Relaxed structures: Au3Cu5Sn8

In Au3Cu5Sn8, every Sn atom was replaced by In or Sb. Each began in the structure of Au3Cu5Sn8, and the atoms and the lattice relaxed within its symmetry.

Au3Cu5Sn8 (P-3m1), relaxed in vdW-DF-cx (SIESTA):
{"group": "P-3m1", "cell": {"a": 4.251, "c": 20.844}, "sites": [["Au", "1b", 0, 0, 0.5], ["Au", "2c", 0, 0, 0.2459], ["Cu", "1a", 0, 0, 0], ["Cu", "2c", 0, 0, 0.1182], ["Cu", "2c", 0, 0, 0.3729], ["Sn", "2d", "1/3", "2/3", 0.1762], ["Sn", "2d", "1/3", "2/3", 0.4308], ["Sn", "2d", "1/3", "2/3", 0.6848], ["Sn", "2d", "1/3", "2/3", 0.9411]]}

Au3Cu5In8 (P-3m1), relaxed in vdW-DF-cx (SIESTA):
{"group": "P-3m1", "cell": {"a": 4.244, "c": 20.651}, "sites": [["Au", "1b", 0, 0, 0.5], ["Au", "2c", 0, 0, 0.2454], ["Cu", "1a", 0, 0, 0], ["Cu", "2c", 0, 0, 0.1178], ["Cu", "2c", 0, 0, 0.3727], ["In", "2d", "1/3", "2/3", 0.1757], ["In", "2d", "1/3", "2/3", 0.4299], ["In", "2d", "1/3", "2/3", 0.6847], ["In", "2d", "1/3", "2/3", 0.9416]]}

Au3Cu5Sb8 (P-3m1), relaxed in vdW-DF-cx (SIESTA):
{"group": "P-3m1", "cell": {"a": 4.322, "c": 20.947}, "sites": [["Au", "1b", 0, 0, 0.5], ["Au", "2c", 0, 0, 0.2456], ["Cu", "1a", 0, 0, 0], ["Cu", "2c", 0, 0, 0.1182], ["Cu", "2c", 0, 0, 0.3729], ["Sb", "2d", "1/3", "2/3", 0.1761], ["Sb", "2d", "1/3", "2/3", 0.4303], ["Sb", "2d", "1/3", "2/3", 0.6847], ["Sb", "2d", "1/3", "2/3", 0.9402]]}
